Crystal record: Mg4Ta2O9 (P3)

This crystal was derived from Mg4Ta2O9 (P-3c1) by rearranging the Mg and Ta atoms into a pattern of space group P3.

We optimised the atoms and lattice with plane-wave PBEsol in VASP, keeping the symmetry. For comparison we relaxed it with the machine-learned potential SevenNet-l3i5.

Computing times, on virtual CPUs of a shared Intel Xeon server
Method | k-points | One run
PBEsol (VASP) | 7×7×2 | 4 min on 6 CPUs
r2SCAN (VASP) | 7×7×2 | 7.6 min on 6 CPUs
SevenNet-l3i5 | n/a | 2.7 s on 1 CPU
One run is the wall time to compute the 30-atom cell from scratch, at fixed geometry with those k-points, plus any analysis of its bands, orbitals and charges, which differs between methods.

An atom moved by 1.7 Å as the cell relaxed, so its bonds may not be those that it was built with. The density of states is a broadened average over interpolated bands, and can be 20% or more from the value at the Fermi level itself.

Method | Formation energy (eV/atom) | Volume per atom (Å³) | Bulk modulus (GPa) | Density of states within 0.4 eV of E_F (states/eV per atom)
PBEsol | −2.636 | 11.01 | n/a | 0.39
SevenNet-l3i5 | −2.569 | 11.42 | 78 | n/a

It has no band gap in PBEsol, and the states at the Fermi level are mainly O p and Ta d.

A sample of this composition has been made, with a cell that fits P-3c1 (quoted by Li et al., 2015).

At 0 K, SevenNet-l3i5 finds no imaginary vibration at the zone centre. In PBEsol another ordering, of space group P-3c1, lies 293 meV/atom lower.

Trigonal, P3 (No. 143), with a = 5.183 Å, c = 14.200 Å
O 3d (0.6571, 0.0134, 0.7553), 3d (0.3588, 0.0083, 0.2713), 3d (0.0234, 0.3530, 0.5774), 3d (0.3349, 0.0328, 0.9329), 3d (0.3245, 0.3383, 0.1065), 3d (0.2989, 0.2786, 0.4189)
Mg 1a (0, 0, 0.0138), 1b (1/3, 2/3, 0.4900), 1b (1/3, 2/3, 0.8906), 1a (0, 0, 0.8202), 1b (1/3, 2/3, 0.6959), 1c (2/3, 1/3, 0.0240), 1c (2/3, 1/3, 0.6711), 1c (2/3, 1/3, 0.8458)
Ta 1a (0, 0, 0.5397), 1b (1/3, 2/3, 0.1570), 1a (0, 0, 0.3117), 1c (2/3, 1/3, 0.3534)